SnBi2Se2Te2 (I-4m2)

This crystal was derived from SnSb2Se2Te2 (I-4m2; itself made from GeSb2Te4 by substitution) by replacing Sb by Bi.

The geometry is from r2SCAN (VASP, 450 eV cutoff) under symmetry constraints. Values from PBEsol (VASP) and the machine-learned potential PET-OMat-S follow a separate relaxation.

Computing times, on virtual CPUs of a shared Intel Xeon server
Method | k-points | One run
r2SCAN (VASP) | 9×9×9 | not given
r2SCAN (GPAW) | 9×9×9 | 5.3 min on 8 CPUs
PBEsol (VASP) | 9×9×9 | not given
MN15-L (VASP) | 9×9×9 | not given
HSE06 (VASP) | 5×5×5 | not given
HSEsol (VASP) | 5×5×5 | not given
PET-OMat-S | n/a | under 1 s on 1 CPU
One run is the wall time to compute the 7-atom cell from scratch, at fixed geometry with those k-points, plus any analysis of its bands, orbitals and charges, which differs between methods.

A machine-learned potential finds that this structure, once disturbed, distorts and gains at least 41 meV per atom.

Method | Formation energy (eV/atom) | Volume per atom (Å³)
r2SCAN | −0.203 | 31.82
PBEsol | −0.186 | 30.74
PET-OMat-S | −0.182 | 32.28

It has no band gap in r2SCAN.

At 0 K, PET-OMat-S finds it unstable, with imaginary vibration at the zone centre (down to 105i cm⁻¹).

data_SnBi2Se2Te2
_symmetry_space_group_name_H-M 'I-4m2'
_symmetry_Int_Tables_number 119
_cell_length_a 6.16
_cell_length_b 6.16
_cell_length_c 11.742
_cell_angle_alpha 90
_cell_angle_beta 90
_cell_angle_gamma 90
loop_
_atom_site_label
_atom_site_fract_x
_atom_site_fract_y
_atom_site_fract_z
Se1 0 0 0.2498
Sn1 0 0 0
Bi1 0 0 0.5
Bi2 0.5 0 0.25
Te1 0 0.5 0.0175

Sn has 2 Se at 2.93 and 4 Te at 3.09 Å.